Relaxed structures: AuCu

The crystal structure of AuCu was changed from I41/amd to Pmma, CuPt type or CsCl type. The composition was held, and the atoms and the lattice relaxed within each structure's symmetry.

AuCu (I41/amd), relaxed in HSE06:
{"group": "I4_1/amd", "origin": 2, "cell": {"a": 3.832, "c": 8.142}, "sites": [["Au", "4a", 0, 0.25, 0.875], ["Cu", "4b", 0, 0.25, 0.375]]}

AuCu (Pmma), relaxed in r2SCAN+D3(BJ)-ATM:
{"group": "Pmma", "cell": {"a": 4.512, "b": 2.791, "c": 4.58}, "sites": [["Au", "2f", 0.25, 0.5, 0.2931], ["Cu", "2e", 0.25, 0, 0.8007]]}

AuCu (R-3m), relaxed in r2SCAN+D3(BJ)-ATM:
{"group": "R-3m", "cell": {"a": 2.844, "c": 12.605}, "sites": [["Au", "3b", 0, 0, 0.5], ["Cu", "3a", 0, 0, 0]]}

AuCu (R-3m), relaxed in HSE06:
{"group": "R-3m", "cell": {"a": 2.867, "c": 12.761}, "sites": [["Au", "3b", 0, 0, 0.5], ["Cu", "3a", 0, 0, 0]]}

AuCu (Pm-3m), relaxed in r2SCAN+D3(BJ)-ATM:
{"group": "Pm-3m", "cell": {"a": 3.064}, "sites": [["Au", "1b", 0.5, 0.5, 0.5], ["Cu", "1a", 0, 0, 0]]}
